Ni6ZnPb (P-6m2)

Ni6ZnPb was derived from Ni6ZnSn (P-6m2) by replacing Sn by Pb.

Method
VASP relaxed the cell in r2SCAN, with PBE PAW potentials (Ni, Zn, Pb_d), a 500 eV cutoff, Gaussian smearing of 0.1 eV. A copy was also relaxed with PBEsol (VASP) and the machine-learned potential MACE-MPA-0.

Computing times, on virtual CPUs of a shared Intel Xeon server
Method | k-points | One run
r2SCAN (VASP) | 9×9×10 | not given
PBEsol (VASP) | 9×9×10 | not given
v2-sregTM (VASP) | 9×9×10 | not given
MACE-MPA-0 | n/a | under 1 s on 1 CPU
PBEsol+DMFT (w2dynamics) | 12×12×12 | 15 min on 8 CPUs
One run is the wall time to compute the 8-atom cell from scratch, at fixed geometry with those k-points, plus any analysis of its bands, orbitals and charges, which differs between methods. DMFT's k-points and times are for primitive cells, which can have fewer atoms, and one run covers its bands and all the iterations of its loop.

r2SCAN tends to overstate a metal's moments. The density of states is a broadened average over interpolated bands, and can be 20% or more from the value at the Fermi level itself. The spins were started parallel, and another order may lie lower.

Properties
Formation energy (eV/atom): r2SCAN gives 0.065, PBEsol gives 0.020, MACE-MPA-0 gives 0.045
Spin moment per atom (μB): r2SCAN gives 0.21, PBEsol gives 0.12
Volume per atom (Å³): r2SCAN gives 12.31, PBEsol gives 12.12, MACE-MPA-0 gives 12.69
Bulk modulus (GPa): MACE-MPA-0 gives 149
Density of states at E_F (states/eV per atom): r2SCAN gives 0.88, PBEsol gives 1.15

It has no band gap in r2SCAN, and the states at the Fermi level are mainly Ni d. Dynamical mean-field theory (PBEsol+DMFT in w2dynamics; U = 8.5 eV and J = 0.93 eV on Ni d) describes the paramagnet at 600 K. Such results depend on U and J. The paramagnet is a Fermi liquid. It has a mass enhancement of 1.9 and no large unscreened d moment.

Stability
At 0 K, MACE-MPA-0 finds no imaginary vibration in a supercell of 64 atoms. In r2SCAN it is unstable against its elements.

Structure
data_Ni6ZnPb
_symmetry_space_group_name_H-M 'P-6m2'
_symmetry_Int_Tables_number 187
_cell_length_a 5.231
_cell_length_b 5.231
_cell_length_c 4.155
_cell_angle_alpha 90
_cell_angle_beta 90
_cell_angle_gamma 120
loop_
_atom_site_label
_atom_site_fract_x
_atom_site_fract_y
_atom_site_fract_z
Ni1 0.1795 0.359 0
Ni2 0.0056 0.5028 0.5
Zn1 0.6667 0.3333 0
Pb1 0 0 0.5